TaW2Mo3 (Cmm2)

The starting structure is that of W (Im-3m), with 1/2 of the W replaced by Mo and 1/6 of the W replaced by Ta in one ordered arrangement.

We optimised the atoms and lattice with plane-wave PBEsol in VASP, keeping the symmetry. For comparison we relaxed it with the machine-learned potential MACE-MPA-0.

Computing times, on virtual CPUs of a shared server
Method | k-points | One run
PBEsol (VASP) | 15×15×3 | 4.3 min on 1 CPU
MACE-MPA-0 | n/a | under 1 s on 1 CPU
One run is the wall time to compute the 6-atom cell from scratch, at fixed geometry with those k-points, plus any analysis of its bands, orbitals and charges, which differs between methods.

The density of states is a broadened average over interpolated bands, and can be 20% or more from the value at the Fermi level itself.

The crystal is orthorhombic (Cmm2). Its primitive cell in extended XYZ format, in Å:
6
Lattice="1.5798 -2.2446 0 1.5798 2.2446 0 0 0 13.375" pbc="T T T"
Mo 0 0 13.358
Mo 0 0 8.988
Mo 1.58 0 11.166
Ta 1.58 0 6.707
W 1.58 0 2.19
W 0 0 4.403

Formation energy (eV/atom): PBEsol gives −0.043, MACE-MPA-0 gives −0.044
Volume per atom (Å³): PBEsol gives 15.81, MACE-MPA-0 gives 16.22
Bulk modulus (GPa): MACE-MPA-0 gives 324
Density of states at E_F (states/eV per atom): PBEsol gives 0.47

It has no band gap in PBEsol, and the states at the Fermi level are mainly Mo d and W d.

At 0 K, MACE-MPA-0 finds no imaginary vibration in a supercell of 24 atoms.